Relaxed structures: V2O3

In V2O3, every V atom was replaced by Ga, Y or In. Each began in the structure of V2O3, and the atoms and the lattice relaxed within its symmetry.

V2O3 (R-3c), spin-polarized, relaxed in LDA (CP2K):
{"group": "R-3c", "cell": {"a": 4.726, "c": 14.143}, "sites": [["O", "18e", 0, 0.3261, 0.25], ["V", "12c", 0, 0, 0.1601]]}

Ga2O3 (R-3c), held on the lattice of V2O3, relaxed in PBEsol (VASP):
{"group": "R-3c", "cell": {"a": 4.781, "c": 14.244}, "sites": [["Ga", "12c", 0, 0, 0.1482], ["O", "18e", 0, 0.3054, 0.25]]}

Ga2O3 (R-3c), held on the lattice of V2O3, relaxed in LDA (CP2K):
{"group": "R-3c", "cell": {"a": 4.726, "c": 14.143}, "sites": [["Ga", "12c", 0, 0, 0.1484], ["O", "18e", 0, 0.305, 0.75]]}
